Relaxed structures: TiMoCo3Pt3

In TiMoCo3Pt3, a fraction x of the Mo atoms was replaced by W. Every composition used one cell of 16 atoms with 2 of these sites, and the atoms and the lattice relaxed.

TiWCo3Pt3 (P-4m2), spin-polarized, relaxed in PBEsol (GPAW):
{"group": "P-4m2", "cell": {"a": 3.753, "c": 7.577}, "sites": [["Co", "1d", 0, 0, 0.5], ["Co", "2g", 0, 0.5, 0.243], ["Pt", "1b", 0.5, 0.5, 0], ["Pt", "2g", 0, 0.5, 0.7394], ["Ti", "1c", 0.5, 0.5, 0.5], ["W", "1a", 0, 0, 0]]}
